Ge3PbC4 (P-6m2)

This crystal was modelled from Ge3SiC4 (P-6m2; itself made from C by substitution) by replacing Si by Pb.

Method
The geometry is from r2SCAN+rVV10 (VASP, 520 eV cutoff) under symmetry constraints. Values from rev-vdW-DF2 (Quantum ESPRESSO) follow a separate relaxation.

Computing times, on virtual CPUs of a shared Intel Xeon server
Method | k-points | One run
r2SCAN+rVV10 (VASP) | 10×10×2 | not given
rev-vdW-DF2 (Quantum ESPRESSO) | 10×10×2 | 3.5 min on 4 CPUs
rSCAN (GPAW) | 10×10×2 | not given
mTASK (VASP) | 10×10×2 | not given
One run is the wall time to compute the 8-atom cell from scratch, at fixed geometry with those k-points, plus any analysis of its bands, orbitals and charges, which differs between methods.

A machine-learned potential finds that this structure, once disturbed, distorts and gains at least 633 meV per atom. The formation energy's elemental references include diamond-cubic C.

Properties
Property | r2SCAN+rVV10 | rev-vdW-DF2
Formation energy (eV/atom) | 1.311 | 1.345
Volume per atom (Å³) | 17.23 | 17.59

It has no band gap in r2SCAN+rVV10. The tight-binding model GFN1-xTB disagrees on the band gap, giving 0.85 eV.

Stability
At 0 K, rev-vdW-DF2 in the program VASP finds it unstable, with imaginary vibration at the zone centre (down to 287i cm⁻¹). In r2SCAN+rVV10 it is unstable against its elements.

Structure
The crystal is hexagonal (P-6m2). Its primitive cell in fractional coordinates:
a, b, c = 3.372, 3.372, 13.996 Å; α, β, γ = 90°, 90°, 120°
C 0 0 0.2448
C 0.3333 0.6667 0
C 0 0 0.7552
C 0.3333 0.6667 0.5
Pb 0 0 0.5
Ge 0 0 0
Ge 0.6667 0.3333 0.2445
Ge 0.6667 0.3333 0.7555

Ge has 3 C at 1.95 Å; Pb has 3 C at 1.95 Å.